Sr2Mn2Ni5F18 (P-1)

The starting structure is that of Ba2Ni7F18 (P-1), with the Ni on one of its sites replaced by Mn, and Ba replaced by Sr.

VASP relaxed the atoms and the lattice in PBE+U, with PBE PAW potentials (F, Mn_pv, Ni_pv, Sr_sv), a 520 eV cutoff, Gaussian smearing of 0.05 eV, U = 3.9 eV on Mn d, U = 6.2 eV on Ni d and 4×4×3 k-points along the computed cell's own vectors. r2SCAN was run once at that geometry, with no U, from the same starting spins. The spins are collinear and spin–orbit coupling is left out, so no moment has an orbital part. An atom's moment is the part within a sphere round it, so the atoms' moments needn't add up to the cell's. In a test, such moments on V to Ni lay typically 0.2 to 0.4 μB from measured ordered moments. In a test, a search of spin orders like the one below ended with antiparallel spins for three in four known antiferromagnets, and with parallel ones for seven in eight ferromagnets.

Computing times, on virtual CPUs of a shared Intel Xeon server
Method | k-points | Work | Runs | Total CPU time
PBE+U (VASP) | 4×4×3 | 1 cell of 27 atoms, relaxed | 6 | 14 h
r2SCAN (VASP) | 4×4×3 | 1 cell of 27 atoms, fixed geometry | 1 | 9.7 h
A total includes any relaxation, mostly from another method's geometry, and further runs for band edges, spin states, other properties or references, whose cells and meshes can differ.

The PBE+U formation energy is against the pure elements, each relaxed by the same method but with no U on Mn or Ni. It includes the fitted corrections of Wang et al. (2021) that the Materials Project uses: −0.462 eV for each F, −1.668 eV for each Mn and −2.541 eV for each Ni. In a test on known compounds, such values lay typically 0.05 eV per atom from measured enthalpies, and over 0.18 in one case of ten. It doesn't show whether the crystal is stable against other compounds.

Net spin moment of the 27-atom cell: PBE+U gives 4.00 μB, r2SCAN gives 4.00 μB
Formation energy: PBE+U gives −2.877 eV/atom
Volume: PBE+U gives 12.91 Å³ per atom

In PBE+U the state given has antiparallel spins that don't cancel, and a gap at the computed k-points. Its spins started with sizes of 5 μB on Mn and 3 μB on Ni. The crystal was first relaxed from a start with parallel spins, and two other patterns of signs were then tried at that geometry. The lower lay 10 meV per atom of Mn or Ni below the first state, so it was relaxed in its turn and is the one given. The first had parallel spins, with a net moment of 20.00 μB for this cell. So small a difference leaves the true order open. The relaxation kept the symmetry of the atoms and their starting spins. Any distortions of under 0.02 Å were then averaged out.

The crystal is triclinic (P-1). Its 27-atom cell in extended XYZ format, in Å:
27
Lattice="6.8796 0.0157 -0.0003 -3.1074 6.6681 -0.0186 -0.4034 -0.8806 7.59" pbc="T T T"
F 0.162 2.567 7.537
F 3.206 3.237 0.034
F 2.726 -0.214 6.136
F 0.643 6.017 1.435
F 4.433 1.976 5.215
F -1.064 3.827 2.356
F 1.451 1.052 0.833
F 1.918 4.752 6.738
F -0.07 0.22 5.733
F 1.714 3.271 2.408
F 1.655 2.532 5.163
F -1.962 4.196 6.827
F 5.331 1.608 0.744
F 1.57 6.036 4.206
F 1.799 -0.233 3.365
F 3.958 4.383 4.33
F -0.589 1.421 3.241
F 3.438 5.583 1.838
Mn 4.771 0.205 6.338
Mn -1.402 5.598 1.234
Ni 1.405 1.172 6.656
Ni 1.964 4.632 0.915
Ni 0.069 2.356 1.619
Ni 3.299 3.447 5.952
Ni -0.202 -0.44 3.795
Sr 3.696 1.5 2.819
Sr -0.327 4.303 4.752

Spin moments in μB, in the same order of atoms:
PBE+U: −0.06 −0.06 0.00 0.00 −0.01 −0.01 −0.02 −0.02 0.02 −0.05 −0.05 0.00 0.00 0.04 0.04 0.00 0.00 0.02 4.67 4.67 −1.83 −1.83 −1.83 −1.83 1.84 0.00 0.00
r2SCAN: −0.10 −0.10 0.00 0.00 −0.01 −0.01 −0.04 −0.04 0.02 −0.07 −0.07 −0.01 −0.01 0.05 0.05 0.00 0.00 0.02 4.61 4.61 −1.75 −1.75 −1.74 −1.74 1.76 0.00 0.00